Relaxed structures from a DFT study of interstitial Co in MoS2 (R3m)

They can include metastable forms and reference structures, such as a clean host or a free molecule. Learned potentials proposed many of the starting structures, and made any amorphous part.

A periodic cell (CoMo16S32, charge +3), relaxed in r2SCAN+rVV10:
49
Lattice="6.3508 -3.6667 -6.1949 0 7.3333 -6.1949 6.3508 3.6667 6.1949" pbc="T T T"
Co 7.94 4.608 -9.234
S 6.348 3.669 -7.864
Mo 6.382 1.82 -6.274
Mo 4.772 4.611 -6.273
Mo 7.94 4.586 -6.255
S 4.786 0.933 -4.689
S 7.939 0.925 -4.693
S 3.204 3.678 -4.687
S 6.361 3.674 -4.728
S 9.519 3.674 -4.727
S 4.776 6.414 -4.7
S 7.94 6.417 -4.73
S 11.103 6.414 -4.7
S 1.589 6.485 -4.659
S 6.431 -1.881 -4.645
S 7.94 -0.911 -1.659
S 3.182 7.335 -1.669
S 4.74 -0.903 -1.641
S 3.187 1.839 -1.588
S 6.337 1.862 -1.592
S 9.541 1.862 -1.592
S 1.589 4.553 -1.637
S 4.775 4.567 -1.586
S 7.939 4.592 -1.583
S 11.103 4.567 -1.587
S 6.373 7.333 -1.589
S 9.505 7.333 -1.59
Mo 3.177 -0.004 -0.065
Mo 6.33 -0.011 -0.088
Mo 9.551 -0.011 -0.089
Mo 1.589 2.745 -0.061
Mo 3.148 5.487 -0.078
Mo 4.758 8.277 -0.078
Mo 4.767 2.751 -0.014
Mo 7.94 2.751 -0.036
Mo 11.113 2.75 -0.014
Mo 6.348 5.502 -0.025
Mo 9.533 5.503 -0.026
Mo 7.94 8.242 -0.012
S 3.095 1.784 1.549
S 6.357 1.812 1.501
S 9.522 1.813 1.501
S 4.742 4.6 1.506
S 7.94 4.582 1.525
S 6.324 7.345 1.508
S 7.939 2.73 4.604
S 4.787 2.763 4.554
S 6.34 5.506 4.606
Mo 6.351 3.663 6.13

A periodic cell (CoMo16S32, charge +3, atomic moments summing to 2 μB), relaxed in r2SCAN+rVV10:
49
Lattice="6.3508 -3.6667 -6.1949 0 7.3333 -6.1949 6.3508 3.6667 6.1949" pbc="T T T"
Co 7.938 4.573 -9.129
S 6.311 3.626 -7.809
Mo 6.354 1.792 -6.258
Mo 4.75 4.571 -6.254
Mo 7.94 4.559 -6.267
S 6.391 -1.867 -4.693
S 4.774 0.902 -4.682
S 7.94 0.895 -4.705
S 6.355 3.65 -4.719
S 9.524 3.65 -4.719
S 3.189 3.655 -4.676
S 1.59 6.448 -4.685
S 4.765 6.404 -4.702
S 7.94 6.399 -4.725
S 11.114 6.404 -4.701
S 4.752 -0.934 -1.624
S 7.939 -0.897 -1.62
S 3.19 1.82 -1.607
S 6.348 1.84 -1.597
S 9.531 1.839 -1.596
S 1.588 4.556 -1.624
S 4.786 4.551 -1.592
S 7.939 4.569 -1.579
S 11.093 4.55 -1.59
S 3.216 7.293 -1.615
S 6.378 7.309 -1.584
S 9.5 7.308 -1.584
S 7.939 10.045 -1.597
Mo 3.181 -0.023 -0.075
Mo 6.334 -0.017 -0.071
Mo 9.546 -0.017 -0.07
Mo 1.589 2.731 -0.08
Mo 3.175 5.459 -0.064
Mo 4.779 8.238 -0.059
Mo 4.771 2.73 -0.036
Mo 7.94 2.727 -0.033
Mo 11.109 2.729 -0.034
Mo 6.353 5.477 -0.025
Mo 9.527 5.477 -0.024
Mo 7.94 8.224 -0.019
S 3.14 1.8 1.5
S 6.351 1.805 1.506
S 9.528 1.804 1.507
S 4.755 4.569 1.512
S 7.939 4.562 1.527
S 6.339 7.321 1.519
S 4.776 2.733 4.571
S 6.337 5.486 4.589
Mo 6.349 3.643 6.121

A periodic cell (CoMo16S32, charge +1, atomic moments summing to 2 μB), relaxed in r2SCAN+rVV10:
49
Lattice="6.3508 -3.6667 -6.1949 0 7.3333 -6.1949 6.3508 3.6667 6.1949" pbc="T T T"
Co 7.944 4.564 -9.068
S 6.301 3.637 -7.795
Mo 4.763 -0.917 -6.178
Mo 3.177 1.832 -6.18
Mo 6.358 1.818 -6.21
Mo 1.59 4.58 -6.175
Mo 4.755 4.594 -6.211
Mo 7.941 4.581 -6.246
S 7.94 0.916 -4.653
S 6.368 3.676 -4.68
S 9.513 3.676 -4.679
S 4.765 6.417 -4.655
S 7.941 6.397 -4.683
S 11.116 6.417 -4.655
S 6.394 -1.856 -4.64
S 4.774 0.922 -4.633
S 3.191 3.671 -4.632
S 1.59 6.47 -4.639
S 4.759 -0.914 -1.582
S 7.94 -0.864 -1.606
S 3.189 1.842 -1.561
S 12.69 1.842 -1.561
S 1.589 4.58 -1.579
S 3.229 7.303 -1.599
S 7.94 10.069 -1.558
S 6.346 1.854 -1.548
S 9.533 1.854 -1.548
S 4.781 4.57 -1.545
S 7.939 4.585 -1.539
S 11.098 4.57 -1.546
S 6.375 7.328 -1.546
S 9.504 7.328 -1.547
Mo 3.182 -0.002 -0.029
Mo 6.339 -0.001 -0.019
Mo 9.543 -0.001 -0.019
Mo 4.767 2.749 0.018
Mo 7.941 2.747 0.013
Mo 1.59 2.753 -0.028
Mo 3.173 5.485 -0.014
Mo 6.354 5.498 0.015
Mo 4.776 8.26 -0.015
S 3.133 1.809 1.555
S 6.353 1.818 1.559
S 9.528 1.818 1.558
S 4.755 4.589 1.563
S 7.941 4.58 1.574
S 6.34 7.338 1.564
S 4.77 2.752 4.613
Mo 6.349 3.665 6.167

A periodic cell (CoMo16S32, charge -1), relaxed in r2SCAN+rVV10:
49
Lattice="6.3508 -3.6667 -6.1949 0 7.3333 -6.1949 6.3508 3.6667 6.1949" pbc="T T T"
S 6.35 3.668 -7.761
Mo 7.931 -0.903 -6.202
Mo 6.347 1.835 -6.204
Mo 9.51 1.831 -6.204
Mo 4.762 4.585 -6.204
Mo 7.943 4.585 -6.21
Mo 3.179 7.322 -6.206
Mo 6.345 7.322 -6.207
S 3.172 3.669 -4.654
S 6.353 3.669 -4.653
S 11.113 6.412 -4.659
S 6.346 -1.826 -4.643
S 4.761 0.916 -4.65
S 7.931 0.921 -4.64
S 9.518 3.661 -4.646
S 1.591 6.411 -4.648
S 4.763 6.415 -4.645
S 7.934 6.412 -4.649
S 4.761 -0.917 -1.564
S 7.942 -0.913 -1.564
S 9.52 1.83 -1.561
S 1.582 4.583 -1.562
S 7.941 4.584 -1.563
S 11.113 4.582 -1.564
S 3.18 7.328 -1.563
S 6.344 7.328 -1.563
S 9.525 7.335 -1.567
S 3.189 1.843 -1.54
S 6.334 1.843 -1.541
S 4.762 4.564 -1.541
Mo 0.01 0.006 0.001
Mo 9.515 0.005 -0.001
Mo 4.762 2.749 0.017
Mo 11.112 2.747 -0.011
Mo 7.944 2.764 -0.009
Mo 6.364 5.499 -0.01
Mo 9.528 5.502 -0.01
Mo 4.762 8.233 -0.002
Mo 7.932 8.252 -0.015
S 6.357 7.327 1.548
S 3.128 1.81 1.627
S 6.396 1.81 1.627
S 9.527 1.84 1.551
S 4.763 4.631 1.625
S 7.944 4.588 1.553
Co 4.765 2.742 2.547
S 4.764 2.743 4.625
S 7.933 2.755 4.631
S 6.356 5.497 4.635

A periodic cell (CoMo16S32, atomic moments summing to 0.9 μB), relaxed in r2SCAN+rVV10:
49
Lattice="6.3508 -3.6667 -6.1949 0 7.3333 -6.1949 6.3508 3.6667 6.1949" pbc="T T T"
S 6.351 3.668 -7.755
S 11.113 6.414 -7.716
Mo 7.93 -0.911 -6.204
Mo 6.35 1.834 -6.199
Mo 9.515 1.835 -6.201
Mo 4.763 4.582 -6.201
Mo 7.941 4.584 -6.201
Mo 3.177 7.32 -6.209
Mo 6.348 7.321 -6.209
S 6.348 -1.822 -4.637
S 4.762 0.919 -4.646
S 7.936 0.918 -4.644
S 3.174 3.668 -4.647
S 6.351 3.668 -4.647
S 9.516 3.663 -4.637
S 1.593 6.411 -4.64
S 4.762 6.415 -4.649
S 7.932 6.411 -4.64
S 11.113 6.415 -4.647
S 4.761 -0.921 -1.567
S 7.944 -0.916 -1.559
S 3.166 1.829 -1.563
S 6.356 1.83 -1.563
S 9.526 1.832 -1.556
S 1.583 4.586 -1.561
S 4.761 4.592 -1.559
S 7.94 4.587 -1.562
S 11.113 4.584 -1.557
S 3.177 7.334 -1.556
S 6.347 7.334 -1.556
S 9.524 7.335 -1.561
Mo 0.015 0.009 0.011
Mo 9.51 0.009 0.01
Mo 4.762 2.747 -0.042
Mo 11.114 2.748 -0.003
Mo 7.945 2.756 -0.01
Mo 6.361 5.502 -0.007
Mo 9.526 5.501 -0.005
Mo 4.763 8.229 0.009
Mo 7.935 8.251 -0.006
S 3.148 1.818 1.576
S 6.376 1.819 1.576
S 9.526 1.845 1.557
S 4.762 4.605 1.576
S 7.94 4.584 1.551
S 6.359 7.33 1.558
Co 4.763 2.74 2.581
S 7.93 2.751 4.636
S 6.348 5.498 4.639

A periodic cell (CoMo16S32, charge +2, atomic moments summing to 2.9 μB), relaxed in r2SCAN+rVV10:
49
Lattice="6.3508 -3.6667 -6.1949 0 7.3333 -6.1949 6.3508 3.6667 6.1949" pbc="T T T"
Co 7.939 4.588 -9.141
S 6.313 3.645 -7.819
Mo 6.354 1.816 -6.264
Mo 4.75 4.593 -6.264
Mo 7.94 4.584 -6.275
S 6.388 -1.852 -4.69
S 4.772 0.925 -4.682
S 7.94 0.918 -4.703
S 3.188 3.671 -4.683
S 6.354 3.669 -4.723
S 9.525 3.669 -4.723
S 4.766 6.417 -4.704
S 7.94 6.416 -4.723
S 11.114 6.417 -4.703
S 1.589 6.454 -4.691
S 4.754 -0.909 -1.63
S 7.939 -0.868 -1.624
S 3.19 1.843 -1.607
S 6.347 1.864 -1.598
S 9.531 1.864 -1.598
S 1.588 4.572 -1.629
S 4.785 4.569 -1.599
S 7.939 4.586 -1.59
S 11.094 4.569 -1.599
S 3.214 7.312 -1.624
S 6.377 7.326 -1.599
S 9.501 7.326 -1.599
Mo 3.182 -0.003 -0.075
Mo 6.335 0.008 -0.07
Mo 9.545 0.008 -0.069
Mo 1.589 2.754 -0.075
Mo 3.175 5.482 -0.069
Mo 4.779 8.259 -0.069
Mo 4.771 2.755 -0.033
Mo 7.94 2.752 -0.033
Mo 11.109 2.754 -0.033
Mo 6.354 5.499 -0.035
Mo 9.526 5.499 -0.035
Mo 7.94 8.242 -0.033
S 3.142 1.815 1.505
S 6.352 1.824 1.511
S 9.527 1.824 1.511
S 4.756 4.591 1.512
S 7.94 4.584 1.526
S 6.34 7.337 1.512
S 7.939 2.736 4.589
S 4.773 2.758 4.565
S 6.338 5.509 4.588
Mo 6.348 3.664 6.12

A periodic cell (CoMo16S32, charge +1, atomic moments summing to 1.9 μB), relaxed in r2SCAN+rVV10:
49
Lattice="6.3508 -3.6667 -6.1949 0 7.3333 -6.1949 6.3508 3.6667 6.1949" pbc="T T T"
S 6.341 -1.824 -7.734
S 4.762 0.912 -7.736
S 6.341 3.664 -7.718
S 9.512 3.662 -7.715
S 4.75 6.418 -7.729
S 7.917 6.409 -7.728
S 11.086 6.411 -7.747
S 7.918 0.908 -7.624
Mo 4.765 4.585 -6.175
Mo 7.926 4.58 -6.164
Mo 11.096 4.596 -6.177
Mo 3.174 7.34 -6.172
Mo 6.336 7.329 -6.172
Mo 9.508 7.33 -6.183
Mo 7.924 -0.949 -6.14
Mo 6.312 1.844 -6.141
Mo 9.535 1.844 -6.137
S 6.312 -1.844 -4.614
S 4.733 0.899 -4.616
S 7.922 0.913 -4.6
S 3.206 3.605 -4.64
S 6.342 3.678 -4.6
S 9.518 3.684 -4.602
S 4.752 6.416 -4.617
S 7.927 6.42 -4.618
S 11.093 6.426 -4.629
S 1.543 6.48 -4.639
Co 1.66 4.631 -3.535
S 7.914 4.572 -1.553
S 1.577 -0.902 -1.547
S 3.159 1.838 -1.52
S 6.326 1.829 -1.533
S 9.509 1.831 -1.544
S 4.744 4.584 -1.519
S 6.332 7.329 -1.538
S 9.528 7.328 -1.549
Mo 12.663 0.009 -0.005
Mo 4.749 2.748 0.03
Mo 7.922 2.743 0.011
Mo 11.099 2.747 0.013
Mo 6.349 5.486 0.019
Mo 9.512 5.47 -0.007
Mo 7.934 8.251 -0.026
S 3.177 1.829 1.595
S 6.343 1.83 1.577
S 9.508 1.829 1.565
S 4.768 4.577 1.591
S 7.933 4.569 1.564
S 6.339 7.334 1.572

A periodic cell (CoMo32S64, atomic moments summing to 0.9 μB), relaxed in r2SCAN+rVV10:
97
Lattice="-12.7017 0 0 -6.3508 -11 0 -6.3508 -3.6667 12.3898" pbc="T T T"
Mo -19.036 -10.991 0.022
Mo -9.545 -10.991 0.022
Mo -14.29 -8.251 0.003
Mo -7.94 -8.25 0.009
Mo -11.115 -8.249 0.004
Mo -4.765 -8.249 0.004
Mo -12.701 -5.502 0.005
Mo -9.527 -5.501 0.003
Mo -6.352 -5.501 0.003
Mo -3.177 -5.501 0.005
Mo -14.29 -2.77 0.023
Mo -11.113 -2.752 0.009
Mo -7.939 -2.75 0.002
Mo -4.765 -2.752 0.009
Mo -9.526 -0.001 0.004
Mo -6.353 -0.001 0.004
S -15.877 -9.168 1.557
S -12.703 -9.168 1.558
S -9.529 -9.157 1.568
S -6.35 -9.158 1.568
S -14.29 -6.419 1.558
S -11.113 -6.417 1.559
S -7.939 -6.415 1.56
S -4.764 -6.418 1.558
S -12.694 -3.675 1.569
S -9.524 -3.669 1.56
S -6.354 -3.669 1.559
S -3.184 -3.674 1.569
S -11.104 -0.921 1.568
S -7.939 -0.918 1.557
S -4.774 -0.921 1.568
S -1.589 -0.917 1.559
S -19.052 -11.002 4.64
S -15.875 -10.995 4.638
S -12.703 -10.995 4.638
S -9.526 -11.002 4.641
S -17.457 -8.254 4.637
S -14.289 -8.252 4.64
S -11.121 -8.254 4.638
S -7.939 -8.255 4.636
S -15.872 -5.507 4.638
S -12.706 -5.507 4.639
S -9.536 -5.507 4.636
S -6.341 -5.507 4.637
S -14.289 -2.752 4.641
S -11.118 -2.75 4.637
S -7.939 -2.74 4.637
S -4.759 -2.75 4.637
Mo -15.888 -12.829 6.187
Mo -12.692 -12.829 6.187
Mo -20.64 -10.086 6.195
Mo -17.464 -10.084 6.192
Mo -14.29 -10.083 6.195
Mo -11.116 -10.084 6.193
Mo -19.053 -7.346 6.186
Mo -15.876 -7.336 6.195
Mo -12.705 -7.337 6.196
Mo -9.527 -7.345 6.186
Mo -17.456 -4.579 6.187
Mo -14.29 -4.587 6.192
Mo -11.124 -4.579 6.187
Mo -7.94 -4.585 6.155
Mo -12.704 -1.833 6.196
Mo -3.175 -1.834 6.196
S -19.052 -11.001 7.749
S -15.879 -10.998 7.749
S -12.7 -10.999 7.749
S -9.527 -11.001 7.749
S -17.463 -8.254 7.748
S -11.115 -8.255 7.747
S -7.939 -8.25 7.747
S -15.874 -5.501 7.748
S -12.706 -5.501 7.747
S -14.29 -2.752 7.749
S -11.113 -2.752 7.749
S -4.765 -2.753 7.749
S -14.29 -8.252 7.752
S -9.551 -5.516 7.772
S -6.326 -5.516 7.771
S -7.939 -2.724 7.77
Co -7.938 -4.587 8.781
S -22.228 -12.834 10.839
S -19.053 -12.834 10.839
S -15.878 -12.835 10.846
S -12.702 -12.836 10.846
S -20.64 -10.084 10.84
S -17.465 -10.084 10.84
S -14.289 -10.086 10.84
S -11.114 -10.084 10.839
S -19.054 -7.334 10.848
S -15.878 -7.334 10.84
S -12.7 -7.334 10.84
S -9.524 -7.334 10.847
S -17.466 -4.584 10.846
S -14.289 -4.585 10.839
S -11.113 -4.583 10.846
S -7.939 -4.584 10.879

A periodic cell (CoMo32S64, charge +1, atomic moments summing to 2 μB), relaxed in r2SCAN+rVV10:
97
Lattice="-12.7017 0 0 -6.3508 -11 0 -6.3508 -3.6667 12.3898" pbc="T T T"
S -15.879 -9.168 1.544
S -12.703 -9.171 1.543
S -9.526 -9.171 1.543
S -6.349 -9.168 1.544
S -14.293 -6.416 1.544
S -11.114 -6.417 1.543
S -7.936 -6.416 1.544
S -4.764 -6.418 1.544
S -12.704 -3.664 1.544
S -9.524 -3.663 1.544
S -6.34 -3.66 1.521
S -3.186 -3.66 1.521
S -11.114 -0.914 1.544
S -7.94 -0.915 1.543
S -4.764 -0.93 1.52
S -1.587 -0.915 1.543
S -19.055 -11 4.626
S -15.875 -11 4.626
S -12.693 -11.002 4.636
S -9.535 -11.002 4.636
S -14.299 -8.254 4.616
S -11.114 -8.261 4.619
S -7.929 -8.254 4.616
S -17.465 -8.246 4.626
S -15.876 -5.49 4.635
S -12.712 -5.492 4.618
S -9.516 -5.492 4.618
S -6.352 -5.49 4.635
S -14.297 -2.754 4.635
S -7.931 -2.754 4.635
S -11.114 -2.738 4.616
S -4.763 -2.748 4.639
Mo -12.702 -12.832 6.193
Mo -17.465 -10.082 6.179
Mo -14.287 -10.082 6.181
Mo -11.114 -10.081 6.197
Mo -7.941 -10.083 6.18
Mo -15.876 -7.33 6.18
Mo -12.709 -7.336 6.155
Mo -9.519 -7.336 6.155
Mo -6.351 -7.33 6.18
Mo -14.289 -4.582 6.195
Mo -11.114 -4.574 6.156
Mo -7.939 -4.582 6.195
Mo -4.763 -4.582 6.193
Mo -12.703 -1.834 6.18
Mo -9.525 -1.833 6.18
Mo -3.176 -1.832 6.193
S -19.053 -10.999 7.734
S -15.877 -10.999 7.734
S -12.705 -10.998 7.744
S -9.524 -10.998 7.744
S -17.465 -8.249 7.734
S -14.286 -8.246 7.729
S -11.114 -8.202 7.733
S -7.942 -8.247 7.729
S -15.878 -5.502 7.743
S -12.665 -5.519 7.732
S -9.564 -5.52 7.732
S -6.35 -5.502 7.743
S -11.114 -2.753 7.729
S -14.288 -2.747 7.743
S -7.941 -2.746 7.743
S -4.763 -2.749 7.748
Co -11.112 -6.428 9.493
S -22.229 -12.833 10.823
S -19.058 -12.825 10.823
S -15.873 -12.825 10.823
S -12.701 -12.833 10.823
S -20.636 -10.091 10.824
S -17.465 -10.083 10.827
S -14.294 -10.091 10.824
S -11.114 -10.094 10.817
S -12.746 -7.36 10.798
S -9.481 -7.36 10.799
S -19.043 -7.333 10.824
S -15.887 -7.333 10.824
S -17.465 -4.582 10.823
S -14.299 -4.578 10.816
S -7.929 -4.578 10.816
S -11.114 -4.533 10.795
Mo -11.114 -6.417 12.349
Mo -20.642 -11.917 12.38
Mo -17.465 -11.919 12.378
Mo -14.289 -11.917 12.38
Mo -11.114 -11.918 12.376
Mo -19.055 -9.166 12.379
Mo -15.876 -9.165 12.379
Mo -12.697 -9.179 12.372
Mo -9.531 -9.179 12.373
Mo -17.465 -6.415 12.38
Mo -14.297 -6.406 12.371
Mo -7.931 -6.406 12.372
Mo -15.879 -3.666 12.376
Mo -12.715 -3.665 12.371
Mo -9.514 -3.665 12.371
Mo -6.35 -3.666 12.376

A periodic cell (CoMo32S64, charge -1), relaxed in r2SCAN+rVV10:
97
Lattice="-12.7017 0 0 -6.3508 -11 0 -6.3508 -3.6667 12.3898" pbc="T T T"
Mo -19.042 -10.995 0.023
Mo -15.876 -11.003 0.015
Mo -12.703 -11.003 0.015
Mo -9.536 -10.996 0.023
Mo -14.289 -8.252 0.015
Mo -11.113 -8.25 0.015
Mo -7.938 -8.253 0.013
Mo -17.465 -8.25 0.015
Mo -15.878 -5.502 0.015
Mo -12.7 -5.502 0.015
Mo -9.526 -5.502 0.011
Mo -6.351 -5.502 0.011
Mo -14.289 -2.765 0.024
Mo -11.115 -2.751 0.014
Mo -7.938 -2.752 0.011
Mo -4.761 -2.751 0.014
S -15.877 -9.168 1.57
S -12.702 -9.169 1.57
S -9.527 -9.162 1.575
S -6.35 -9.162 1.575
S -14.289 -6.418 1.57
S -11.112 -6.417 1.569
S -7.939 -6.418 1.566
S -4.765 -6.417 1.57
S -12.696 -3.672 1.575
S -9.526 -3.669 1.566
S -6.352 -3.669 1.566
S -3.181 -3.672 1.575
S -11.108 -0.921 1.575
S -7.938 -0.92 1.569
S -4.769 -0.921 1.575
S -1.587 -0.919 1.565
S -19.053 -10.999 4.645
S -15.875 -11 4.643
S -12.704 -11 4.643
S -9.526 -10.999 4.645
S -7.939 -8.251 4.645
S -17.464 -8.247 4.643
S -14.289 -8.249 4.649
S -11.115 -8.247 4.643
S -15.878 -5.501 4.644
S -12.7 -5.501 4.644
S -14.289 -2.749 4.645
S -11.116 -2.748 4.645
S -4.761 -2.748 4.645
S -9.516 -5.493 4.661
S -6.362 -5.493 4.66
S -7.939 -2.762 4.66
Mo -22.228 -12.832 6.201
Mo -19.053 -12.832 6.201
Mo -20.64 -10.083 6.201
Mo -17.463 -10.082 6.196
Mo -14.29 -10.084 6.202
Mo -11.116 -10.082 6.196
Mo -15.879 -7.332 6.202
Mo -12.7 -7.332 6.202
Mo -9.519 -7.342 6.197
Mo -6.358 -7.342 6.197
Mo -14.289 -4.585 6.197
Mo -11.118 -4.572 6.198
Mo -7.938 -4.583 6.214
Mo -4.759 -4.572 6.197
Mo -9.537 -1.834 6.197
Mo -6.339 -1.834 6.197
S -19.053 -10.999 7.753
S -15.88 -10.998 7.753
S -12.699 -10.998 7.753
S -9.527 -10.999 7.753
S -17.465 -8.252 7.753
S -11.114 -8.252 7.753
S -7.939 -8.252 7.76
S -14.29 -8.249 7.754
S -15.875 -5.498 7.753
S -12.704 -5.498 7.753
S -9.569 -5.524 7.83
S -6.308 -5.524 7.83
S -14.29 -2.749 7.753
S -11.117 -2.747 7.761
S -7.938 -2.7 7.829
S -4.761 -2.748 7.76
Co -7.937 -4.584 8.757
S -22.227 -12.834 10.849
S -19.053 -12.834 10.849
S -20.64 -10.086 10.849
S -17.466 -10.085 10.847
S -14.289 -10.087 10.845
S -11.113 -10.085 10.846
S -15.879 -7.334 10.845
S -12.7 -7.334 10.845
S -14.289 -4.584 10.846
S -7.938 -4.585 10.841
S -15.88 -12.837 10.852
S -12.698 -12.837 10.852
S -19.056 -7.337 10.852
S -9.522 -7.337 10.852
S -17.465 -4.581 10.852
S -11.113 -4.581 10.852

A periodic cell (CoMo32S64, atomic moments summing to 1 μB), relaxed in r2SCAN+rVV10:
97
Lattice="-12.7017 0 0 -6.3508 -11 0 -6.3508 -3.6667 12.3898" pbc="T T T"
Mo -19.036 -10.991 0.022
Mo -9.545 -10.991 0.022
Mo -14.29 -8.251 0.003
Mo -7.94 -8.25 0.009
Mo -11.115 -8.249 0.004
Mo -4.765 -8.249 0.004
Mo -12.701 -5.502 0.005
Mo -9.527 -5.501 0.003
Mo -6.352 -5.501 0.003
Mo -3.177 -5.501 0.005
Mo -14.29 -2.77 0.023
Mo -11.113 -2.752 0.009
Mo -7.939 -2.75 0.002
Mo -4.765 -2.752 0.009
Mo -9.526 -0.001 0.004
Mo -6.353 -0.001 0.004
S -15.877 -9.168 1.557
S -12.703 -9.168 1.558
S -9.529 -9.157 1.568
S -6.35 -9.158 1.568
S -14.29 -6.419 1.558
S -11.113 -6.417 1.559
S -7.939 -6.415 1.56
S -4.764 -6.418 1.558
S -12.694 -3.675 1.569
S -9.524 -3.669 1.56
S -6.354 -3.669 1.559
S -3.184 -3.674 1.569
S -11.104 -0.921 1.568
S -7.939 -0.918 1.557
S -4.774 -0.921 1.568
S -1.589 -0.917 1.559
S -19.052 -11.002 4.64
S -15.875 -10.995 4.638
S -12.703 -10.995 4.638
S -9.526 -11.002 4.641
S -17.457 -8.254 4.637
S -14.289 -8.252 4.64
S -11.121 -8.254 4.638
S -7.939 -8.255 4.636
S -15.872 -5.507 4.638
S -12.706 -5.507 4.639
S -9.536 -5.507 4.636
S -6.341 -5.507 4.637
S -14.289 -2.752 4.641
S -11.118 -2.75 4.637
S -7.939 -2.74 4.637
S -4.759 -2.75 4.637
Mo -15.888 -12.829 6.187
Mo -12.692 -12.829 6.187
Mo -20.64 -10.086 6.195
Mo -17.464 -10.084 6.192
Mo -14.29 -10.083 6.195
Mo -11.116 -10.084 6.193
Mo -19.053 -7.346 6.186
Mo -15.876 -7.336 6.195
Mo -12.705 -7.337 6.196
Mo -9.527 -7.345 6.186
Mo -17.456 -4.579 6.187
Mo -14.29 -4.587 6.192
Mo -11.124 -4.579 6.187
Mo -7.94 -4.585 6.155
Mo -12.704 -1.833 6.196
Mo -3.175 -1.834 6.196
S -19.052 -11.001 7.749
S -15.879 -10.998 7.749
S -12.7 -10.999 7.749
S -9.527 -11.001 7.749
S -17.463 -8.254 7.748
S -11.115 -8.255 7.747
S -7.939 -8.25 7.747
S -15.874 -5.501 7.748
S -12.706 -5.501 7.747
S -14.29 -2.752 7.749
S -11.113 -2.752 7.749
S -4.765 -2.753 7.749
S -14.29 -8.252 7.752
S -9.551 -5.516 7.772
S -6.326 -5.516 7.771
S -7.939 -2.724 7.77
Co -7.938 -4.587 8.781
S -22.228 -12.834 10.839
S -19.053 -12.834 10.839
S -15.878 -12.835 10.846
S -12.702 -12.836 10.846
S -20.64 -10.084 10.84
S -17.465 -10.084 10.84
S -14.289 -10.086 10.84
S -11.114 -10.084 10.839
S -19.054 -7.334 10.848
S -15.878 -7.334 10.84
S -12.7 -7.334 10.84
S -9.524 -7.334 10.847
S -17.466 -4.584 10.846
S -14.289 -4.585 10.839
S -11.113 -4.583 10.846
S -7.939 -4.584 10.879

A periodic cell (CoMo32S64, charge +2, atomic moments summing to 2.9 μB), relaxed in r2SCAN+rVV10:
97
Lattice="-12.7017 0 0 -6.3508 -11 0 -6.3508 -3.6667 12.3898" pbc="T T T"
S -15.88 -9.168 1.545
S -12.705 -9.168 1.544
S -9.525 -9.168 1.544
S -6.349 -9.168 1.545
S -14.293 -6.417 1.543
S -11.114 -6.416 1.546
S -7.936 -6.417 1.544
S -4.764 -6.419 1.543
S -12.703 -3.664 1.543
S -9.526 -3.664 1.544
S -6.35 -3.665 1.525
S -3.178 -3.666 1.525
S -11.115 -0.914 1.545
S -7.941 -0.915 1.544
S -4.764 -0.918 1.525
S -1.586 -0.915 1.543
S -19.055 -11.003 4.63
S -15.874 -11.002 4.63
S -12.693 -11.005 4.638
S -9.534 -11.005 4.638
S -14.298 -8.256 4.621
S -11.114 -8.264 4.625
S -7.93 -8.256 4.621
S -17.464 -8.248 4.63
S -15.876 -5.492 4.638
S -12.713 -5.494 4.626
S -9.514 -5.494 4.626
S -6.351 -5.492 4.639
S -14.297 -2.756 4.639
S -7.931 -2.756 4.638
S -4.763 -2.751 4.642
S -11.114 -2.741 4.621
Mo -17.464 -10.084 6.182
Mo -14.287 -10.085 6.184
Mo -11.114 -10.088 6.199
Mo -7.94 -10.085 6.184
Mo -15.876 -7.333 6.184
Mo -12.709 -7.339 6.162
Mo -9.518 -7.339 6.162
Mo -6.351 -7.333 6.184
Mo -17.464 -4.584 6.197
Mo -14.293 -4.583 6.2
Mo -11.114 -4.576 6.162
Mo -7.935 -4.582 6.2
Mo -15.877 -1.835 6.197
Mo -12.702 -1.836 6.184
Mo -9.525 -1.836 6.184
Mo -6.35 -1.835 6.197
S -19.052 -11.001 7.737
S -15.877 -11.001 7.737
S -12.705 -11.002 7.746
S -9.522 -11.002 7.746
S -17.465 -8.251 7.737
S -14.287 -8.25 7.733
S -7.94 -8.25 7.733
S -11.114 -8.214 7.736
S -15.879 -5.504 7.746
S -12.669 -5.52 7.736
S -9.559 -5.52 7.736
S -6.348 -5.504 7.746
S -11.114 -2.753 7.733
S -14.288 -2.747 7.746
S -7.94 -2.747 7.746
S -4.763 -2.751 7.752
Co -11.114 -6.413 9.483
S -22.229 -12.834 10.824
S -19.058 -12.821 10.824
S -15.872 -12.82 10.825
S -12.701 -12.833 10.824
S -20.633 -10.094 10.824
S -17.465 -10.083 10.826
S -14.298 -10.094 10.824
S -11.115 -10.099 10.817
S -12.741 -7.355 10.818
S -9.487 -7.356 10.818
S -19.039 -7.335 10.824
S -15.891 -7.335 10.824
S -17.465 -4.582 10.824
S -14.303 -4.575 10.817
S -7.926 -4.575 10.817
S -11.115 -4.537 10.819
Mo -20.642 -11.917 12.381
Mo -17.465 -11.917 12.38
Mo -14.288 -11.917 12.381
Mo -11.114 -11.919 12.377
Mo -19.053 -9.166 12.38
Mo -15.876 -9.166 12.38
Mo -12.699 -9.181 12.37
Mo -9.529 -9.182 12.37
Mo -17.465 -6.414 12.381
Mo -14.301 -6.407 12.37
Mo -11.114 -6.416 12.362
Mo -7.927 -6.407 12.37
Mo -15.88 -3.665 12.377
Mo -12.717 -3.661 12.37
Mo -9.512 -3.661 12.37
Mo -6.349 -3.665 12.377
